Relaxed structures: GeSiO4

In GeSiO4, every Ge atom was replaced by Zr or Sn. Each began in the structure of GeSiO4, and the atoms and the lattice relaxed within its symmetry.

GeSiO4 (Imm2), unstable to distortion according to a learned potential, relaxed in PBE (VASP):
{"group": "Imm2", "cell": {"a": 5.454, "b": 8.978, "c": 9.421}, "sites": [["Ge", "4d", 0, 0.1918, 0.1668], ["O", "2a", 0, 0, 0.1969], ["O", "2a", 0, 0, 0.8449], ["O", "4d", 0, 0.2508, 0.9902], ["O", "8e", 0.2421, 0.2323, 0.7459], ["Si", "4d", 0, 0.1795, 0.8304]]}

ZrSiO4 (Imm2), relaxed in PBE (VASP):
{"group": "Imm2", "cell": {"a": 5.902, "b": 10.042, "c": 9.845}, "sites": [["O", "2a", 0, 0, 0.2354], ["O", "2a", 0, 0, 0.7905], ["O", "4d", 0, 0.1883, 0.983], ["O", "8e", 0.2262, 0.2251, 0.7513], ["Si", "4d", 0, 0.1596, 0.8194], ["Zr", "4d", 0, 0.1882, 0.182]]}

ZrSiO4 (Imm2), held on the lattice of GeSiO4, relaxed in PBE (VASP):
{"group": "Imm2", "cell": {"a": 5.454, "b": 8.979, "c": 9.422}, "sites": [["O", "2a", 0, 0, 0.2218], ["O", "2a", 0, 0, 0.9194], ["O", "4d", 0, 0.2844, 0.9618], ["O", "8e", 0.2359, 0.1754, 0.7362], ["Si", "4d", 0, 0.1633, 0.836], ["Zr", "4d", 0, 0.2094, 0.1591]]}
